Crystal record: Zn7Se2Te5 (R3m)

This crystal was built from Hg7Se2Te5 (R3m; itself made from HgTe by substitution) by replacing Hg by Zn.

We optimised the atoms and lattice with plane-wave PBE in VASP, keeping the symmetry. For comparison we relaxed it with the machine-learned potential PET-OMat-S.

Computing times, on virtual CPUs of a shared server
Method | k-points | One run
PBE (VASP) | 6×6×6 | 2.9 min on 4 CPUs
PET-OMat-S | n/a | under 1 s on 1 CPU
One run is the wall time to compute the 14-atom cell from scratch, at fixed geometry with those k-points, plus any analysis of its bands, orbitals and charges, which differs between methods.

Spin-orbit coupling is left out of the properties listed below, though the crystal holds Te.

The crystal is trigonal, R3m (No. 160, hexagonal axes), with a = 4.289 Å, c = 73.349 Å. Its sites are Se 3a (0, 0, 0.8941), 3a (0, 0, 0.3204); Te 3a (0, 0, 0.0334), 3a (0, 0, 0.7492), 3a (0, 0, 0.4650), 3a (0, 0, 0.1807), 3a (0, 0, 0.6071); Zn 3a (0, 0, 0.9969), 3a (0, 0, 0.7128), 3a (0, 0, 0.4286), 3a (0, 0, 0.1444), 3a (0, 0, 0.8602), 3a (0, 0, 0.5707), 3a (0, 0, 0.2865).

Property | Method and value
Band gap (eV) | PBE gives 0.53
Formation energy (eV/atom) | PBE gives −0.512, PET-OMat-S gives −0.524
Volume per atom (Å³) | PBE gives 27.82, PET-OMat-S gives 27.86
Bulk modulus (GPa) | PET-OMat-S gives 45
Harmonic-mean electron mass (m_e) | PBE gives 0.083
Harmonic-mean hole mass (m_e) | PBE gives 0.21

In PBE the gap is direct; the valence edge is mainly Te p.

At 0 K, PET-OMat-S finds no imaginary vibration in a supercell of 56 atoms.